Relaxed structures from a DFT study of S on Sb's site in AlSb (F-43m)

They can include metastable forms and reference structures, such as a clean host or a free molecule. Learned potentials proposed many of the starting structures, and made any amorphous part.

A periodic cell (Al27SSb26, charge +1), relaxed in r2SCAN+rVV10:
54
Lattice="9.2372 0 -9.2372 0 9.2372 -9.2372 9.2372 9.2372 0" pbc="T T T"
Al 9.32 9.317 -18.397
Al 12.248 12.247 -18.407
S 10.777 10.767 -16.939
Sb 13.836 13.833 -16.925
Sb 16.97 16.967 -16.922
Al 12.245 9.31 -15.47
Al 9.298 12.26 -15.457
Sb 10.764 7.726 -13.886
Sb 7.723 10.77 -13.882
Sb 13.833 10.794 -13.882
Sb 10.79 13.839 -13.874
Sb 16.934 13.865 -13.854
Sb 13.861 16.94 -13.855
Al 6.16 6.164 -12.317
Al 9.241 9.24 -12.308
Al 12.319 12.318 -12.304
Sb 10.767 4.597 -10.757
Sb 7.697 7.701 -10.781
Sb 13.852 7.707 -10.769
Sb 4.592 10.766 -10.752
Sb 10.78 10.779 -10.776
Sb 16.963 10.792 -10.752
Sb 7.705 13.852 -10.771
Sb 13.861 13.866 -10.78
Sb 10.793 16.964 -10.747
Al 9.239 6.17 -9.24
Al 6.17 9.239 -9.237
Al 12.311 9.242 -9.23
Al 9.242 12.307 -9.234
Al 15.385 12.316 -9.239
Al 12.315 15.382 -9.236
Sb 7.718 4.599 -7.714
Sb 4.589 7.726 -7.714
Sb 10.78 7.698 -7.697
Sb 7.7 10.779 -7.697
Sb 13.854 10.78 -7.699
Sb 10.777 13.85 -7.699
Al 12.321 6.167 -6.157
Al 9.245 9.242 -6.167
Al 15.388 9.24 -6.162
Al 6.172 12.319 -6.158
Al 12.314 12.312 -6.161
Al 9.242 15.383 -6.161
Al 6.159 6.162 -6.148
Sb 4.617 4.617 -4.623
Sb 7.705 7.707 -4.626
Sb 10.776 10.779 -4.623
Al 6.158 3.09 -3.076
Al 3.094 6.162 -3.078
Al 9.225 6.163 -3.077
Al 6.16 9.224 -3.08
Al 12.316 9.239 -3.091
Al 9.239 12.318 -3.092
Al 6.161 6.161 -0.011

A periodic cell (Al27SSb26, charge -1), relaxed in r2SCAN+rVV10:
54
Lattice="9.2372 0 -9.2372 0 9.2372 -9.2372 9.2372 9.2372 0" pbc="T T T"
Al 15.411 15.425 -18.456
Al 9.358 9.346 -18.341
Sb 13.825 13.824 -16.992
S 10.778 10.754 -16.931
Sb 16.978 16.993 -16.922
Al 12.206 9.342 -15.524
Al 9.284 12.118 -15.464
Al 9.244 6.177 -15.377
Al 6.168 9.247 -15.359
Al 15.385 12.347 -15.403
Al 12.319 15.349 -15.393
Sb 10.793 7.764 -13.889
Sb 13.823 10.787 -13.891
Sb 10.713 13.817 -13.9
Sb 13.85 16.916 -13.856
Sb 7.694 10.808 -13.829
Sb 16.949 13.858 -13.844
Al 9.269 3.108 -12.278
Al 6.171 6.163 -12.304
Al 12.301 6.181 -12.319
Al 3.113 9.246 -12.299
Al 9.228 9.246 -12.309
Al 15.402 9.267 -12.31
Al 12.305 12.347 -12.336
Al 9.258 15.422 -12.307
Sb 7.735 7.672 -10.751
Sb 13.861 7.716 -10.776
Sb 4.65 10.806 -10.78
Sb 10.785 10.792 -10.775
Sb 7.704 13.891 -10.773
Sb 13.862 13.858 -10.769
Sb 10.86 4.577 -10.714
Sb 16.982 10.786 -10.728
Sb 10.78 16.995 -10.729
Al 6.178 9.245 -9.253
Al 6.189 3.107 -9.21
Al 9.266 6.107 -9.209
Al 3.094 6.176 -9.235
Al 12.323 9.249 -9.226
Al 3.036 12.115 -9.166
Al 9.239 12.334 -9.238
Sb 10.791 7.696 -7.684
Sb 4.594 7.761 -7.696
Sb 7.704 10.792 -7.69
Sb 13.87 10.789 -7.684
Sb 10.783 13.876 -7.692
Sb 7.745 4.587 -7.622
Al 6.147 6.184 -6.172
Al 3.086 3.091 -6.148
Al 9.25 9.248 -6.15
Sb 4.615 4.651 -4.618
Sb 7.697 7.715 -4.614
Sb 10.789 10.787 -4.598
Al 6.16 3.109 -3.078

A periodic cell (Al64SSb63, charge -1), relaxed in r2SCAN+rVV10:
128
Lattice="-12.3163 0 12.3163 0 12.3163 12.3163 -12.3163 12.3163 0" pbc="T T T"
Al -6.149 6.159 0.009
Al -12.271 15.22 3.018
Al -6.15 3.082 3.095
Al -9.234 6.165 3.082
Al -12.322 9.24 3.087
Al -15.393 12.306 3.104
Sb -4.608 4.627 4.629
Sb -7.701 7.719 4.615
Sb -10.78 10.836 4.564
Sb -13.866 13.86 4.63
Al -9.249 9.272 6.125
Al -9.224 3.081 6.168
Al -12.307 6.159 6.17
Al -6.16 6.171 6.156
Al -18.464 12.312 6.174
Al -12.337 12.31 6.157
Al -15.386 15.391 6.162
Sb -7.69 4.627 7.707
Sb -10.762 7.705 7.701
Sb -4.618 7.715 7.698
Sb -13.855 10.762 7.707
Sb -7.705 10.79 7.688
Sb -16.93 13.869 7.702
Sb -10.789 13.857 7.693
Sb -13.855 16.945 7.696
Al -15.388 6.146 9.246
Al -3.075 6.173 9.24
Al -18.468 9.226 9.24
Al -12.316 9.219 9.246
Al -6.158 9.252 9.238
Al -21.531 12.308 9.243
Al -15.393 12.316 9.232
Al -9.244 12.322 9.238
Al -18.474 15.39 9.242
Al -12.319 15.404 9.238
Al -6.161 15.394 9.238
Al -12.298 3.083 9.258
Al -9.236 6.135 9.266
Sb -10.728 4.557 10.829
Sb -13.839 7.669 10.792
Sb -7.692 7.7 10.779
Sb -16.918 10.763 10.774
Sb -10.773 10.768 10.78
Sb -4.606 10.786 10.787
Sb -20.001 13.86 10.767
Sb -13.848 13.852 10.776
Sb -7.695 13.853 10.784
Sb -16.936 16.944 10.774
Sb -10.77 16.94 10.781
Sb -13.848 20.032 10.783
Al -15.379 3.083 12.332
Al -12.304 6.108 12.326
Al -21.547 9.239 12.308
Al -15.383 9.219 12.317
Al -9.235 9.227 12.324
Al -18.471 12.309 12.292
Al -12.31 12.311 12.318
Al -6.153 12.315 12.329
Al -15.39 15.401 12.307
Al -9.23 15.399 12.322
Al -18.494 18.455 12.321
Al -12.313 18.481 12.317
Al -15.359 21.581 12.332
Al -24.527 12.407 12.437
Al -21.589 15.22 12.387
Sb -20.061 10.831 13.846
Sb -16.936 13.857 13.842
Sb -20.049 16.885 13.817
Sb -16.934 20.021 13.844
Sb -13.817 4.568 13.896
Sb -16.933 7.707 13.869
Sb -10.773 7.676 13.86
Sb -13.847 10.771 13.857
Sb -7.694 10.769 13.865
S -23.096 13.825 13.854
Sb -10.767 13.852 13.861
Sb -4.611 13.855 13.87
Sb -13.847 16.937 13.856
Sb -7.69 16.937 13.866
Sb -10.774 20.024 13.858
Sb -13.808 23.142 13.863
Al -21.659 12.414 15.275
Al -15.371 6.141 15.397
Al -12.308 9.228 15.397
Al -18.507 9.271 15.382
Al -15.392 12.321 15.386
Al -9.227 12.311 15.406
Al -18.487 15.399 15.379
Al -12.306 15.399 15.398
Al -21.56 18.422 15.39
Al -15.399 18.475 15.387
Al -18.478 21.531 15.402
Sb -13.854 7.701 16.939
Sb -16.942 10.789 16.925
Sb -10.767 10.769 16.941
Sb -20.067 13.857 16.878
Sb -13.844 13.854 16.933
Sb -7.687 13.851 16.947
Sb -23.139 16.873 16.887
Sb -16.934 16.924 16.925
Sb -10.767 16.938 16.943
Sb -20.025 19.982 16.925
Sb -13.852 20.003 16.937
Sb -16.943 23.076 16.944
Al -18.503 12.326 18.443
Al -24.628 18.451 18.449
Al -15.394 9.253 18.475
Al -12.304 12.316 18.479
Al -21.572 15.398 18.455
Al -15.388 15.393 18.473
Al -18.476 18.459 18.47
Al -21.545 21.532 18.473
Al -15.392 21.541 18.479
Sb -13.847 10.788 20.027
Sb -16.934 13.855 20.012
Sb -10.763 13.855 20.023
Sb -20.024 16.925 20.006
Sb -13.844 16.927 20.023
Sb -23.105 20.021 20.012
Sb -16.932 19.996 20.015
Sb -20.008 23.076 20.012
Al -21.558 18.476 21.544
Al -15.367 12.326 21.583
Al -24.619 21.584 21.588
Sb -13.803 13.854 23.148
Sb -16.931 16.926 23.103
Sb -20.012 20.005 23.094
Sb -23.092 23.148 23.148

A periodic cell (Al64SSb63, charge +1), relaxed in r2SCAN+rVV10:
128
Lattice="-12.3163 0 12.3163 0 12.3163 12.3163 -12.3163 12.3163 0" pbc="T T T"
Al -6.162 6.155 0.006
Al -3.064 6.144 3.086
Al -6.179 9.255 3.088
Sb -4.622 4.617 4.614
Sb -7.705 7.694 4.612
Sb -10.789 10.817 4.58
Sb -13.821 13.844 4.585
Al -3.063 3.092 6.143
Al -0.008 6.143 6.144
Al -9.23 9.255 6.139
Al -6.177 12.312 6.14
Al -6.158 0.011 6.156
Al -12.307 6.155 6.155
Al -6.157 6.163 6.16
Al -3.081 9.242 6.162
Al -12.313 12.319 6.171
Al -9.234 15.399 6.176
Sb -7.702 4.615 7.694
Sb -10.768 7.696 7.696
Sb -4.621 7.705 7.698
Sb -13.864 10.775 7.688
Sb -7.703 10.782 7.698
Sb -16.936 13.867 7.698
Sb -10.775 13.858 7.709
Sb -13.854 16.936 7.704
Al -3.083 6.167 9.239
Al -12.319 9.236 9.228
Al -6.157 9.242 9.239
Al -15.4 12.317 9.232
Al -9.242 12.312 9.245
Al -12.32 15.393 9.245
Al -6.159 15.386 9.239
Al -9.247 18.47 9.24
Al -6.176 3.09 9.256
Al -9.229 6.14 9.255
Al -0.007 9.259 9.26
Al -3.057 12.313 9.26
Sb -10.793 4.582 10.816
Sb -13.864 7.7 10.768
Sb -7.7 7.699 10.781
Sb -16.942 10.773 10.767
Sb -10.782 10.767 10.774
Sb -4.617 10.784 10.784
Sb -20.05 13.842 10.813
Sb -13.858 13.847 10.775
Sb -7.7 13.848 10.777
Sb -16.933 16.934 10.783
Sb -10.776 16.925 10.781
Sb -13.849 20.014 10.786
Al -6.174 6.142 12.312
Al -12.318 6.176 12.315
Al -15.404 9.235 12.314
Al -9.239 9.239 12.317
Al -3.057 9.259 12.311
Al -18.463 12.316 12.317
Al -12.318 12.309 12.313
Al -6.167 12.313 12.321
Al -15.389 15.391 12.315
Al -9.24 15.384 12.317
Al -3.092 15.401 12.313
Al -12.315 18.463 12.319
Al -9.235 21.539 12.315
Al -24.545 12.403 12.404
Al -21.627 15.32 12.391
Sb -13.818 4.584 13.841
Sb -20.054 10.816 13.843
Sb -13.858 10.768 13.848
Sb -16.929 20.016 13.848
Sb -16.941 7.697 13.863
Sb -10.772 7.701 13.862
Sb -7.699 10.767 13.859
Sb -10.779 13.844 13.852
S -23.091 13.86 13.856
Sb -16.926 13.854 13.857
Sb -4.628 13.861 13.851
Sb -20.05 16.897 13.873
Sb -13.853 16.924 13.857
Sb -7.702 16.926 13.852
Sb -10.776 20.005 13.854
Sb -13.814 23.136 13.871
Al -21.635 12.399 15.314
Al -24.562 15.324 15.326
Al -9.23 6.172 15.403
Al -12.318 9.24 15.393
Al -15.388 12.311 15.391
Al -9.239 12.31 15.391
Al -3.091 12.323 15.391
Al -18.457 15.397 15.399
Al -12.314 15.385 15.392
Al -6.166 15.394 15.395
Al -15.393 18.47 15.387
Al -9.24 18.463 15.393
Al -12.314 21.542 15.395
Al -18.47 21.552 15.393
Sb -13.854 7.7 16.934
Sb -16.936 10.783 16.93
Sb -10.775 10.77 16.93
Sb -13.854 13.85 16.93
Sb -20.054 13.873 16.896
Sb -7.703 13.851 16.929
Sb -23.078 16.899 16.901
Sb -16.929 16.941 16.942
Sb -10.779 16.925 16.93
Sb -20.005 20.019 16.945
Sb -13.853 20.005 16.931
Sb -16.938 23.101 16.933
Al -9.243 9.236 18.476
Al -12.314 12.313 18.465
Al -15.393 15.386 18.472
Al -9.237 15.392 18.468
Al -18.469 18.478 18.48
Al -15.396 21.553 18.461
Sb -13.85 10.784 20.016
Sb -16.932 13.845 20.015
Sb -10.78 13.856 20.004
Sb -20.007 16.941 20.021
Sb -13.862 16.941 20.006
Sb -23.102 20.016 20.02
Sb -16.933 20.025 20.011
Sb -20.014 23.097 20.005
Al -9.239 12.318 21.54
Al -12.319 15.399 21.538
Al -15.401 18.478 21.547
Al -18.482 21.555 21.547
Sb -13.811 13.873 23.137
Sb -16.94 16.941 23.086
Sb -20.011 20.007 23.086
Sb -23.078 23.135 23.135

A periodic cell (Al64SSb63, net moment 1 μB), relaxed in r2SCAN+rVV10:
128
Lattice="-12.3163 0 12.3163 0 12.3163 12.3163 -12.3163 12.3163 0" pbc="T T T"
Al -3.078 3.077 0.003
Al -6.157 6.158 0.004
Al -6.158 3.08 3.086
Al -9.236 6.159 3.082
Al -12.318 9.234 3.082
Sb -4.622 4.63 4.621
Sb -7.707 7.718 4.613
Sb -10.778 10.817 4.575
Sb -13.834 13.852 4.596
Al -3.069 3.089 6.146
Al -0.007 6.147 6.139
Al -9.245 9.265 6.143
Al -9.232 3.081 6.161
Al -12.311 6.157 6.163
Al -6.162 6.179 6.159
Al -18.471 12.312 6.164
Al -12.322 12.307 6.161
Al -9.243 15.392 6.15
Sb -7.697 4.627 7.7
Sb -10.771 7.699 7.697
Sb -4.622 7.721 7.697
Sb -13.857 10.763 7.7
Sb -7.703 10.792 7.69
Sb -16.933 13.859 7.701
Sb -10.783 13.855 7.695
Sb -13.859 16.944 7.701
Al -12.313 3.077 9.242
Al -3.081 6.181 9.238
Al -12.312 9.228 9.243
Al -6.161 9.256 9.239
Al -15.391 12.314 9.238
Al -9.239 12.323 9.241
Al -12.319 15.398 9.237
Al -6.159 15.393 9.235
Al -9.241 18.471 9.233
Al -6.169 3.087 9.253
Al -9.237 6.146 9.258
Sb -10.766 4.575 10.81
Sb -13.85 7.681 10.781
Sb -7.695 7.701 10.777
Sb -16.927 10.764 10.773
Sb -10.773 10.774 10.778
Sb -4.612 10.793 10.78
Sb -20.036 13.85 10.802
Sb -13.848 13.85 10.778
Sb -7.695 13.859 10.782
Sb -16.931 16.944 10.778
Sb -10.78 16.936 10.777
Sb -13.851 20.034 10.786
Al -12.313 6.139 12.319
Al -6.176 6.145 12.316
Al -21.549 9.236 12.311
Al -15.387 9.228 12.319
Al -9.237 9.233 12.32
Al -3.066 9.266 12.323
Al -18.466 12.306 12.309
Al -12.307 12.313 12.321
Al -6.159 12.319 12.325
Al -15.389 15.396 12.312
Al -9.237 15.399 12.318
Al -12.315 18.479 12.316
Al -24.537 12.408 12.417
Al -21.628 15.294 12.39
Sb -16.934 13.855 13.849
Sb -20.047 16.891 13.844
Sb -13.825 4.579 13.865
Sb -16.938 7.701 13.859
Sb -10.777 7.684 13.855
Sb -20.055 10.818 13.853
Sb -13.851 10.775 13.856
Sb -7.697 10.771 13.86
S -23.093 13.836 13.851
Sb -10.768 13.855 13.86
Sb -4.616 13.855 13.865
Sb -13.848 16.933 13.854
Sb -7.696 16.935 13.861
Sb -16.931 20.013 13.852
Sb -10.772 20.016 13.856
Sb -13.814 23.131 13.857
Al -21.655 12.406 15.294
Al -24.566 15.297 15.322
Al -15.38 6.147 15.397
Al -12.312 9.234 15.393
Al -18.493 9.264 15.391
Al -15.39 12.321 15.393
Al -9.233 12.312 15.4
Al -18.477 15.393 15.391
Al -12.31 15.395 15.396
Al -21.558 18.455 15.39
Al -15.395 18.47 15.39
Al -18.476 21.543 15.395
Al -15.399 24.622 15.402
Sb -13.859 7.705 16.933
Sb -16.944 10.793 16.929
Sb -10.773 10.771 16.937
Sb -20.062 13.853 16.883
Sb -13.848 13.856 16.936
Sb -7.693 13.852 16.941
Sb -23.107 16.894 16.899
Sb -16.933 16.927 16.927
Sb -10.773 16.935 16.938
Sb -20.019 19.996 16.93
Sb -13.853 20.004 16.933
Sb -16.936 23.079 16.941
Al -15.397 9.255 18.473
Al -18.499 12.33 18.451
Al -12.308 12.318 18.475
Al -15.394 15.392 18.475
Al -18.477 18.46 18.469
Al -21.554 21.542 18.473
Al -15.394 21.538 18.477
Sb -13.856 10.794 20.021
Sb -16.937 13.855 20.011
Sb -10.768 13.855 20.019
Sb -20.021 16.927 20.009
Sb -13.849 16.928 20.016
Sb -23.099 20.013 20.017
Sb -16.934 19.993 20.012
Sb -20.009 23.078 20.014
Al -12.316 9.265 21.569
Al -15.377 12.334 21.575
Al -15.391 18.462 21.557
Al -18.468 21.54 21.552
Al -21.547 24.622 21.552
Sb -13.81 13.856 23.141
Sb -16.936 16.93 23.098
Sb -20.014 20.007 23.09
Sb -23.095 23.133 23.136

A periodic cell (Al27SSb26, charge +1), relaxed in HSE06:
54
Lattice="9.2372 0 -9.2372 0 9.2372 -9.2372 9.2372 9.2372 0" pbc="T T T"
Al 9.32 9.317 -18.397
Al 12.248 12.247 -18.407
S 10.777 10.767 -16.939
Sb 13.836 13.833 -16.925
Sb 16.97 16.967 -16.922
Al 12.245 9.31 -15.47
Al 9.298 12.26 -15.457
Sb 10.764 7.726 -13.886
Sb 7.723 10.77 -13.882
Sb 13.833 10.794 -13.882
Sb 10.79 13.839 -13.874
Sb 16.934 13.865 -13.854
Sb 13.861 16.94 -13.855
Al 6.16 6.164 -12.317
Al 9.241 9.24 -12.308
Al 12.319 12.318 -12.304
Sb 10.767 4.597 -10.757
Sb 7.697 7.701 -10.781
Sb 13.852 7.707 -10.769
Sb 4.592 10.766 -10.752
Sb 10.78 10.779 -10.776
Sb 16.963 10.792 -10.752
Sb 7.705 13.852 -10.771
Sb 13.861 13.866 -10.78
Sb 10.793 16.964 -10.747
Al 9.239 6.17 -9.24
Al 6.17 9.239 -9.237
Al 12.311 9.242 -9.23
Al 9.242 12.307 -9.234
Al 15.385 12.316 -9.239
Al 12.315 15.382 -9.236
Sb 7.718 4.599 -7.714
Sb 4.589 7.726 -7.714
Sb 10.78 7.698 -7.697
Sb 7.7 10.779 -7.697
Sb 13.854 10.78 -7.699
Sb 10.777 13.85 -7.699
Al 12.321 6.167 -6.157
Al 9.245 9.242 -6.167
Al 15.388 9.24 -6.162
Al 6.172 12.319 -6.158
Al 12.314 12.312 -6.161
Al 9.242 15.383 -6.161
Al 6.159 6.162 -6.148
Sb 4.617 4.617 -4.623
Sb 7.705 7.707 -4.626
Sb 10.776 10.779 -4.623
Al 6.158 3.09 -3.076
Al 3.094 6.162 -3.078
Al 9.225 6.163 -3.077
Al 6.16 9.224 -3.08
Al 12.316 9.239 -3.091
Al 9.239 12.318 -3.092
Al 6.161 6.161 -0.011

A periodic cell (Al27SSb26, net moment 1 μB), relaxed in HSE06:
54
Lattice="9.2372 0 -9.2372 0 9.2372 -9.2372 9.2372 9.2372 0" pbc="T T T"
Al 9.335 9.329 -18.379
Sb 13.824 13.824 -16.969
S 10.775 10.754 -16.945
Sb 16.97 16.978 -16.932
Al 12.215 9.321 -15.509
Al 9.28 12.184 -15.465
Al 6.154 9.238 -15.387
Al 15.39 12.327 -15.409
Al 12.312 15.371 -15.403
Sb 10.773 7.738 -13.894
Sb 7.7 10.785 -13.862
Sb 13.819 10.786 -13.898
Sb 10.743 13.825 -13.894
Sb 16.934 13.857 -13.86
Sb 13.849 16.922 -13.866
Al 9.248 3.092 -12.315
Al 6.16 6.16 -12.319
Al 12.314 6.168 -12.324
Al 3.091 9.237 -12.322
Al 9.229 9.239 -12.318
Al 15.393 9.243 -12.322
Al 12.304 12.329 -12.329
Sb 7.711 7.683 -10.774
Sb 13.851 7.711 -10.78
Sb 4.617 10.78 -10.774
Sb 10.776 10.781 -10.783
Sb 7.696 13.865 -10.78
Sb 13.856 13.856 -10.785
Sb 10.807 4.585 -10.748
Sb 16.968 10.789 -10.747
Sb 10.779 16.976 -10.747
Al 6.169 9.236 -9.251
Al 6.163 3.093 -9.231
Al 9.248 6.136 -9.233
Al 15.399 6.171 -9.243
Al 12.311 9.243 -9.234
Al 3.019 12.174 -9.185
Al 9.236 12.318 -9.244
Al 12.317 15.394 -9.246
Sb 7.725 4.595 -7.676
Sb 4.585 7.736 -7.713
Sb 10.778 7.695 -7.697
Sb 7.698 10.781 -7.702
Sb 13.859 10.781 -7.7
Sb 10.776 13.86 -7.703
Al 3.081 3.082 -6.162
Al 6.149 6.171 -6.164
Al 9.244 9.245 -6.163
Al 9.237 15.395 -6.16
Sb 4.615 4.63 -4.624
Sb 7.697 7.71 -4.628
Sb 10.782 10.783 -4.618
Al 6.153 3.087 -3.083
Al 9.231 6.169 -3.08

A periodic cell (Al27SSb26, charge -1), relaxed in HSE06:
54
Lattice="9.2372 0 -9.2372 0 9.2372 -9.2372 9.2372 9.2372 0" pbc="T T T"
Al 15.411 15.425 -18.456
Al 9.358 9.346 -18.341
Sb 13.825 13.824 -16.992
S 10.778 10.754 -16.931
Sb 16.978 16.993 -16.922
Al 12.206 9.342 -15.524
Al 9.284 12.118 -15.464
Al 9.244 6.177 -15.377
Al 6.168 9.247 -15.359
Al 15.385 12.347 -15.403
Al 12.319 15.349 -15.393
Sb 10.793 7.764 -13.889
Sb 13.823 10.787 -13.891
Sb 10.713 13.817 -13.9
Sb 13.85 16.916 -13.856
Sb 7.694 10.808 -13.829
Sb 16.949 13.858 -13.844
Al 9.269 3.108 -12.278
Al 6.171 6.163 -12.304
Al 12.301 6.181 -12.319
Al 3.113 9.246 -12.299
Al 9.228 9.246 -12.309
Al 15.402 9.267 -12.31
Al 12.305 12.347 -12.336
Al 9.258 15.422 -12.307
Sb 7.735 7.672 -10.751
Sb 13.861 7.716 -10.776
Sb 4.65 10.806 -10.78
Sb 10.785 10.792 -10.775
Sb 7.704 13.891 -10.773
Sb 13.862 13.858 -10.769
Sb 10.86 4.577 -10.714
Sb 16.982 10.786 -10.728
Sb 10.78 16.995 -10.729
Al 6.178 9.245 -9.253
Al 6.189 3.107 -9.21
Al 9.266 6.107 -9.209
Al 3.094 6.176 -9.235
Al 12.323 9.249 -9.226
Al 3.036 12.115 -9.166
Al 9.239 12.334 -9.238
Sb 10.791 7.696 -7.684
Sb 4.594 7.761 -7.696
Sb 7.704 10.792 -7.69
Sb 13.87 10.789 -7.684
Sb 10.783 13.876 -7.692
Sb 7.745 4.587 -7.622
Al 6.147 6.184 -6.172
Al 3.086 3.091 -6.148
Al 9.25 9.248 -6.15
Sb 4.615 4.651 -4.618
Sb 7.697 7.715 -4.614
Sb 10.789 10.787 -4.598
Al 6.16 3.109 -3.078

A periodic cell (Al27SSb26, charge +1), relaxed in DD-RSH-CAM:
54
Lattice="9.2372 0 -9.2372 0 9.2372 -9.2372 9.2372 9.2372 0" pbc="T T T"
Al 9.32 9.317 -18.397
Al 12.248 12.247 -18.407
S 10.777 10.767 -16.939
Sb 13.836 13.833 -16.925
Sb 16.97 16.967 -16.922
Al 12.245 9.31 -15.47
Al 9.298 12.26 -15.457
Sb 10.764 7.726 -13.886
Sb 7.723 10.77 -13.882
Sb 13.833 10.794 -13.882
Sb 10.79 13.839 -13.874
Sb 16.934 13.865 -13.854
Sb 13.861 16.94 -13.855
Al 6.16 6.164 -12.317
Al 9.241 9.24 -12.308
Al 12.319 12.318 -12.304
Sb 10.767 4.597 -10.757
Sb 7.697 7.701 -10.781
Sb 13.852 7.707 -10.769
Sb 4.592 10.766 -10.752
Sb 10.78 10.779 -10.776
Sb 16.963 10.792 -10.752
Sb 7.705 13.852 -10.771
Sb 13.861 13.866 -10.78
Sb 10.793 16.964 -10.747
Al 9.239 6.17 -9.24
Al 6.17 9.239 -9.237
Al 12.311 9.242 -9.23
Al 9.242 12.307 -9.234
Al 15.385 12.316 -9.239
Al 12.315 15.382 -9.236
Sb 7.718 4.599 -7.714
Sb 4.589 7.726 -7.714
Sb 10.78 7.698 -7.697
Sb 7.7 10.779 -7.697
Sb 13.854 10.78 -7.699
Sb 10.777 13.85 -7.699
Al 12.321 6.167 -6.157
Al 9.245 9.242 -6.167
Al 15.388 9.24 -6.162
Al 6.172 12.319 -6.158
Al 12.314 12.312 -6.161
Al 9.242 15.383 -6.161
Al 6.159 6.162 -6.148
Sb 4.617 4.617 -4.623
Sb 7.705 7.707 -4.626
Sb 10.776 10.779 -4.623
Al 6.158 3.09 -3.076
Al 3.094 6.162 -3.078
Al 9.225 6.163 -3.077
Al 6.16 9.224 -3.08
Al 12.316 9.239 -3.091
Al 9.239 12.318 -3.092
Al 6.161 6.161 -0.011

A periodic cell (Al27SSb26, net moment 1 μB), relaxed in DD-RSH-CAM:
54
Lattice="9.2372 0 -9.2372 0 9.2372 -9.2372 9.2372 9.2372 0" pbc="T T T"
Al 9.335 9.329 -18.379
Sb 13.824 13.824 -16.969
S 10.775 10.754 -16.945
Sb 16.97 16.978 -16.932
Al 12.215 9.321 -15.509
Al 9.28 12.184 -15.465
Al 6.154 9.238 -15.387
Al 15.39 12.327 -15.409
Al 12.312 15.371 -15.403
Sb 10.773 7.738 -13.894
Sb 7.7 10.785 -13.862
Sb 13.819 10.786 -13.898
Sb 10.743 13.825 -13.894
Sb 16.934 13.857 -13.86
Sb 13.849 16.922 -13.866
Al 9.248 3.092 -12.315
Al 6.16 6.16 -12.319
Al 12.314 6.168 -12.324
Al 3.091 9.237 -12.322
Al 9.229 9.239 -12.318
Al 15.393 9.243 -12.322
Al 12.304 12.329 -12.329
Sb 7.711 7.683 -10.774
Sb 13.851 7.711 -10.78
Sb 4.617 10.78 -10.774
Sb 10.776 10.781 -10.783
Sb 7.696 13.865 -10.78
Sb 13.856 13.856 -10.785
Sb 10.807 4.585 -10.748
Sb 16.968 10.789 -10.747
Sb 10.779 16.976 -10.747
Al 6.169 9.236 -9.251
Al 6.163 3.093 -9.231
Al 9.248 6.136 -9.233
Al 15.399 6.171 -9.243
Al 12.311 9.243 -9.234
Al 3.019 12.174 -9.185
Al 9.236 12.318 -9.244
Al 12.317 15.394 -9.246
Sb 7.725 4.595 -7.676
Sb 4.585 7.736 -7.713
Sb 10.778 7.695 -7.697
Sb 7.698 10.781 -7.702
Sb 13.859 10.781 -7.7
Sb 10.776 13.86 -7.703
Al 3.081 3.082 -6.162
Al 6.149 6.171 -6.164
Al 9.244 9.245 -6.163
Al 9.237 15.395 -6.16
Sb 4.615 4.63 -4.624
Sb 7.697 7.71 -4.628
Sb 10.782 10.783 -4.618
Al 6.153 3.087 -3.083
Al 9.231 6.169 -3.08

A periodic cell (Al27SSb26, charge -1), relaxed in DD-RSH-CAM:
54
Lattice="9.2372 0 -9.2372 0 9.2372 -9.2372 9.2372 9.2372 0" pbc="T T T"
Al 15.411 15.425 -18.456
Al 9.358 9.346 -18.341
Sb 13.825 13.824 -16.992
S 10.778 10.754 -16.931
Sb 16.978 16.993 -16.922
Al 12.206 9.342 -15.524
Al 9.284 12.118 -15.464
Al 9.244 6.177 -15.377
Al 6.168 9.247 -15.359
Al 15.385 12.347 -15.403
Al 12.319 15.349 -15.393
Sb 10.793 7.764 -13.889
Sb 13.823 10.787 -13.891
Sb 10.713 13.817 -13.9
Sb 13.85 16.916 -13.856
Sb 7.694 10.808 -13.829
Sb 16.949 13.858 -13.844
Al 9.269 3.108 -12.278
Al 6.171 6.163 -12.304
Al 12.301 6.181 -12.319
Al 3.113 9.246 -12.299
Al 9.228 9.246 -12.309
Al 15.402 9.267 -12.31
Al 12.305 12.347 -12.336
Al 9.258 15.422 -12.307
Sb 7.735 7.672 -10.751
Sb 13.861 7.716 -10.776
Sb 4.65 10.806 -10.78
Sb 10.785 10.792 -10.775
Sb 7.704 13.891 -10.773
Sb 13.862 13.858 -10.769
Sb 10.86 4.577 -10.714
Sb 16.982 10.786 -10.728
Sb 10.78 16.995 -10.729
Al 6.178 9.245 -9.253
Al 6.189 3.107 -9.21
Al 9.266 6.107 -9.209
Al 3.094 6.176 -9.235
Al 12.323 9.249 -9.226
Al 3.036 12.115 -9.166
Al 9.239 12.334 -9.238
Sb 10.791 7.696 -7.684
Sb 4.594 7.761 -7.696
Sb 7.704 10.792 -7.69
Sb 13.87 10.789 -7.684
Sb 10.783 13.876 -7.692
Sb 7.745 4.587 -7.622
Al 6.147 6.184 -6.172
Al 3.086 3.091 -6.148
Al 9.25 9.248 -6.15
Sb 4.615 4.651 -4.618
Sb 7.697 7.715 -4.614
Sb 10.789 10.787 -4.598
Al 6.16 3.109 -3.078
